NaRbK2OI2 (I4mm)

NaRbK2OI2 was derived from CsRbK2OI2 (I4mm) by replacing Cs by Na.

HSE06: hybrid DFT (VASP), gave the structure
r2SCAN: meta-GGA DFT (VASP), relaxed for itself
SevenNet-l3i5: machine-learned potential, relaxed for itself

Computing times, on virtual CPUs of a shared Intel Xeon server
Method | k-points | One run
HSE06 (VASP) | 3×3×3 | 4.6 min on 4 CPUs
r2SCAN (VASP) | 5×5×5 | 4.1 min on 1 CPU
SCAN+rVV10 (VASP) | 5×5×5 | 2.8 min on 2 CPUs
rSCAN (VASP) | 5×5×5 | 4.1 min on 1 CPU
PBEsol0 (VASP) | 3×3×3 | 5 min on 2 CPUs
SevenNet-l3i5 | n/a | under 1 s on 1 CPU
One run is the wall time to compute the 7-atom cell from scratch, at fixed geometry with those k-points, plus any analysis of its bands, orbitals and charges, which differs between methods. Semilocal runs correct the energies, forces and stresses of HSE06 (VASP) for a coarse k-mesh, and a single run's time leaves them out.

Spin-orbit coupling is left out of the properties listed below, though the crystal holds I. The formation energy's elemental references include the I2 molecule. The HSE06 k-mesh is coarse, which can put its gap about 0.05 eV off.

The crystal is tetragonal (I4mm). Its primitive cell in POSCAR format:
NaRbK2OI2
1.0
0 -5.3451 0
-5.3451 0 0
2.6726 -2.6726 -8.5929
O K Rb I Na
1 2 1 2 1
Direct
0.1399 0.8601 0.7203
0.6449 0.8551 0.7102
0.1449 0.3551 0.7102
0.2988 0.7012 0.4025
0.5067 0.4933 0.9867
0.8056 0.1944 0.3888
0.0115 0.9885 0.977

Band gap (eV): HSE06 gives 2.48, r2SCAN gives 1.77
Formation energy (eV/atom): HSE06 gives −1.382, r2SCAN gives −1.538, SevenNet-l3i5 gives −1.357
Volume per atom (Å³): HSE06 gives 35.07, r2SCAN gives 34.26, SevenNet-l3i5 gives 35.46
Bulk modulus (GPa): SevenNet-l3i5 gives 14
Harmonic-mean electron mass (m_e): r2SCAN gives 0.356
Shear modulus (GPa): SevenNet-l3i5 gives 4

In HSE06 the gap is direct; the valence edge is mainly O p; the conduction edge is mainly I s and Na s. Local-orbital LDA in the program SIESTA disagrees on the volume per atom, giving 30.99 Å³. The hybrid PBEsol0 in the program VASP disagrees on the band gap, giving 3.13 eV.

At 0 K, PBEsol in the program VASP finds a vibration that is very soft or unstable, though local-orbital LDA in the program SIESTA finds no imaginary vibration at the zone centre.